Relaxed structures: MoSSe

Sheets with different numbers of (100) layers were taken from layered MoSSe, stacked as in the bulk. Indices refer to the conventional cell of the ordered crystal (Cm). On the hexagonal axes of the simpler crystal in which S and Se aren't told apart, (100) is of the type {0001}. Each sheet stands free in vacuum, and its atoms and in-plane lattice relaxed.

MoSSe (Cm), relaxed in PBE+D3(BJ) (GPAW):
{"group": "Cm", "cell": {"a": 12.463, "b": 3.217, "c": 11.118, "beta": 97.67}, "sites": [["Mo", "2a", 0, 0, 0.9996], ["Mo", "2a", 0.0004, 0.5, 0.7497], ["Mo", "2a", 0.4956, 0.5, 0.4997], ["Mo", "2a", 0.4957, 0, 0.2497], ["S", "2a", 0.1182, 0.5, 0.4348], ["S", "2a", 0.3738, 0.5, 0.1449], ["S", "2a", 0.3754, 0.5, 0.6507], ["S", "2a", 0.3766, 0, 0.8975], ["Se", "2a", 0.1353, 0, 0.1898], ["Se", "2a", 0.1379, 0, 0.6839], ["Se", "2a", 0.1388, 0.5, 0.9374], ["Se", "2a", 0.3563, 0, 0.3963]]}

A sheet of MoSSe (Cm), 1 layer, relaxed in PBE+D3(BJ) (GPAW):
12
Lattice="11.1162 0 0 0 3.2156 0 0 0 16.4972" pbc="T T F"
Se 6.488 1.608 6.482
S 3.661 0 6.734
S 9.307 0 6.718
S 0.922 1.608 6.768
Mo 5.558 0 8.207
Mo 8.338 1.608 8.221
Mo -0.001 0 8.301
Mo 2.78 1.608 8.29
S 6.481 1.608 9.727
Se 3.757 0 9.98
Se 9.212 0 9.964
Se 0.93 1.608 10.014

A sheet of MoSSe (Cm), 2 layers, relaxed in PBE+D3(BJ) (GPAW):
24
Lattice="11.1143 0 0 0 3.2156 0 0 0 22.682" pbc="T T F"
Se 6.492 1.608 6.469
S 3.671 0 6.712
S 9.307 0 6.699
S 0.932 1.608 6.738
Mo 5.561 0 8.192
Mo 8.342 1.608 8.207
Mo 0.01 0 8.271
Mo 2.786 1.608 8.266
S 6.482 1.608 9.71
Se 9.232 0 9.937
Se 3.755 0 9.958
Se 0.937 1.608 9.984
Se 7.295 0 12.697
S 4.492 1.608 12.947
S 10.123 1.608 12.922
S 1.752 0 12.971
Mo 9.156 0 14.425
Mo 6.379 1.608 14.426
Mo 3.604 0 14.497
Mo 0.822 1.608 14.498
S 7.307 0 15.941
Se 1.748 0 16.212
Se 4.574 1.608 16.192
Se 10.035 1.608 16.163
